Crystal record: Rb2Na3VO4 (Ibam)

The starting structure is that of Cs2Li3GaO4 (Ibam), with Ga replaced by V, Cs replaced by Rb, and Li replaced by Na.

VASP relaxed the atoms and the lattice in PBE+U, with PBE PAW potentials (O, Na_pv, V_pv, Rb_sv), a 520 eV cutoff, Gaussian smearing of 0.05 eV, U = 3.25 eV on V d and 4×4×4 k-points along the computed cell's own vectors. r2SCAN was run once at that geometry, with no U, from the same starting spins. The spins are collinear and spin–orbit coupling is left out, so no moment has an orbital part. An atom's moment is the part within a sphere round it, so the atoms' moments needn't add up to the cell's. In a test, such moments on V to Ni lay typically 0.2 to 0.4 μB from measured ordered moments. In a test, a search of spin orders like the one below ended with antiparallel spins for three in four known antiferromagnets, and with parallel ones for seven in eight ferromagnets.

Computing times, on virtual CPUs of a shared server
Method | k-points | Work | Runs | Total CPU time
PBE+U (VASP) | 4×4×4 | 1 cell of 20 atoms, relaxed | 6 | 2.6 h
r2SCAN (VASP) | 4×4×4 | 1 cell of 20 atoms, fixed geometry | 1 | 88 min
A total includes any relaxation, mostly from another method's geometry, and further runs for band edges, spin states, other properties or references, whose cells and meshes can differ.

A machine-learned potential finds that the relaxed structure, once disturbed, distorts and gains about 33 meV per atom or more. The PBE+U formation energy is against the pure elements, each relaxed by the same method but with no U on V. It includes the fitted corrections of Wang et al. (2021) that the Materials Project uses: −0.687 eV for each O and −1.700 eV for each V. In a test on known compounds, such values lay typically 0.05 eV per atom from measured enthalpies, and over 0.18 in one case of ten. It doesn't show whether the crystal is stable against other compounds.

Property | Method and value
Net spin moment of the 20-atom cell | PBE+U gives 4.00 μB, r2SCAN gives 3.97 μB
Formation energy | PBE+U gives −1.700 eV/atom
Volume | PBE+U gives 19.20 Å³ per atom

In PBE+U the state given has parallel spins, and a gap at the computed k-points. Its spins started with sizes of 3 μB on V. The crystal was first relaxed from a start with parallel spins, and one other pattern of signs was then tried at that geometry. The first state is the one given. The other had antiparallel spins that cancel, and lay within 1 meV per atom of V of it, above or below. So small a difference leaves the true order open. The relaxation kept the symmetry of the atoms and their starting spins. Any distortions of under 0.02 Å were then averaged out.

The crystal is orthorhombic (Ibam). Its 20-atom cell in JSON:
{"lattice_angstrom": [[-2.8246, 5.5514, 6.1219], [2.8246, -5.5514, 6.1219], [2.8246, 5.5514, -6.1219]], "species": ["O", "O", "O", "O", "O", "O", "O", "O", "Na", "Na", "Na", "Na", "Na", "Na", "V", "V", "Rb", "Rb", "Rb", "Rb"], "fractional": [[0.059, 0.9617, 0.6861], [0.2245, 0.5383, 0.0973], [0.7755, 0.4617, 0.9027], [0.559, 0.8728, 0.0973], [0.941, 0.0383, 0.3139], [0.7245, 0.6272, 0.6861], [0.441, 0.1272, 0.9027], [0.2755, 0.3728, 0.3139], [0.4868, 0.75, 0.7368], [0.9868, 0.25, 0.7368], [0.0132, 0.75, 0.2632], [0.25, 0.75, 0.5], [0.5132, 0.25, 0.2632], [0.75, 0.25, 0.5], [0.75, 0.75, 0.0], [0.25, 0.25, 0.0], [0.3826, 0.2951, 0.6777], [0.6174, 0.7049, 0.3223], [0.8826, 0.2049, 0.0875], [0.1174, 0.7951, 0.9125]]}

Spin moments in μB, in the same order of atoms:
PBE+U: 0.00 0.00 0.00 0.00 0.00 0.00 0.00 0.00 0.00 0.00 0.00 0.00 0.00 0.00 1.84 1.84 0.00 0.00 0.00 0.00
r2SCAN: 0.01 0.01 0.01 0.01 0.01 0.01 0.01 0.01 0.00 0.00 0.00 0.00 0.00 0.00 1.75 1.75 0.00 0.00 0.00 0.00